Magnetic moments of PrNiGe3 (Cmmm)

The starting structure is Materials Project mp-13073.

Method
VASP relaxed the atoms and the lattice in PBE, with PBE PAW potentials (Ni_pv, Ge_d, Pr_3), a 520 eV cutoff, Gaussian smearing of 0.1 eV and 6×6×6 k-points along the computed cell's own vectors. The spins are collinear and spin–orbit coupling is left out, so no moment has an orbital part. An atom's moment is the part within a sphere round it, so the atoms' moments needn't add up to the cell's.

Computing times, on virtual CPUs of a shared Intel Xeon server
Method | k-points | Work | Runs | Total CPU time
PBE (VASP) | 6×6×6 | 1 cell of 10 atoms, relaxed | 7 | 13 h
A total includes any relaxation, mostly from another method's geometry, and further runs for band edges, spin states, other properties or references, whose cells and meshes can differ.

The 4f electrons of Pr are frozen in the core, as in Pr³⁺, so no computed moment includes theirs. By Hund's rules the free ion has 3.2 μB, from spin and orbit together, and a crystal's field can lower that. The PBE formation energy is against the pure elements, each relaxed by the same method, and has no fitted corrections. In a test on known compounds, such values lay typically 0.05 eV per atom from measured enthalpies, and over 0.18 in one case of ten. It doesn't show whether the crystal is stable against other compounds.

Structure
The crystal is orthorhombic, Cmmm (No. 65), with a = 4.169 Å, b = 21.975 Å, c = 4.207 Å. These and the sites are of the conventional cell, and the computed one has 10 atoms.

Element | Site | Position | Spin moment in PBE, without the 4f electrons of Pr (μB)
Ni | 4i | 0, 0.3915, 0 | 0.00
Ge | 4i | 0, 0.0567, 0 | 0.00
Ge | 4j | 0, 0.4432, 1/2 | 0.00
Ge | 4i | 0, 0.2843, 0 | 0.00
Pr | 4j | 0, 0.1686, 1/2 | 0.00

Results
Property | Method and value
Net spin moment of the 10-atom cell, without the 4f electrons of Pr | PBE gives 0.00 μB
Formation energy | PBE gives −0.595 eV/atom
Volume | PBE gives 19.27 Å³ per atom

In PBE the state given has no atom with a moment of 0.1 μB or more, and no gap or one of under 0.1 eV. Its spins started with sizes of 1.5 μB on Ni. The crystal was first relaxed from a start with parallel spins, and two other patterns of signs were then tried at that geometry. Both ended with much the same moments as the first. An order that wasn't tried may lie lower. The relaxation kept the symmetry of the atoms and their starting spins. Any distortions of under 0.02 Å were then averaged out.